Orthorhombic HfNb3CN3 from first principles

This crystal was built from HfZr3CN3 (Amm2; itself made from ZrN by substitution) by replacing Zr by Nb.

How was it computed?
PBEsol: plane-wave DFT (VASP), gave the structure
PET-OMat-S: machine-learned potential, relaxed for itself
r2SCAN: meta-GGA DFT (our DFT code), relaxed for itself

Computing times, on virtual CPUs of a shared Intel Xeon (Granite Rapids) server
Method | k-points | One run
PBEsol (VASP) | 11×7×7 | not given
r2SCAN (our DFT code) | 11×7×7 | 2.5 min on 1 CPU
PET-OMat-S | n/a | under 1 s on 1 CPU
One run is the wall time to compute the 8-atom cell from scratch, at fixed geometry with those k-points, plus any analysis of its bands, orbitals and charges, which differs between methods.

The density of states is a broadened average over interpolated bands, and can be 20% or more from the value at the Fermi level itself. The formation energy's elemental references include diamond-cubic C.

Where are the atoms?
The crystal is orthorhombic (Amm2). Its primitive cell in JSON:
{"lattice_angstrom": [[0.0, 0.0, -3.1239], [4.4465, 3.1322, 0.0], [4.4465, -3.1322, 0.0]], "species": ["C", "N", "N", "N", "Nb", "Nb", "Nb", "Hf"], "fractional": [[0.5, 0.4973, 0.4973], [0.0, 0.0036, 0.5014], [0.5, 0.9984, 0.9984], [0.0, 0.5014, 0.0036], [0.0, 0.7398, 0.2673], [0.5, 0.7425, 0.7425], [0.0, 0.2673, 0.7398], [0.5, 0.2497, 0.2497]]}

What does the calculation predict?
Property | Method and value
Formation energy (eV/atom) | PBEsol gives −1.288, PET-OMat-S gives −1.091, r2SCAN gives −1.246
Volume per atom (Å³) | PBEsol gives 10.88, PET-OMat-S gives 11.39, r2SCAN gives 11.17
Bulk modulus (GPa) | PET-OMat-S gives 260
Density of states at E_F (states/eV per atom) | PBEsol gives 0.31, r2SCAN gives 0.28

It has no band gap in PBEsol, and the states at the Fermi level are mainly Nb d.

What is known of its stability?
At 0 K, PET-OMat-S finds no imaginary vibration in a supercell of 16 atoms.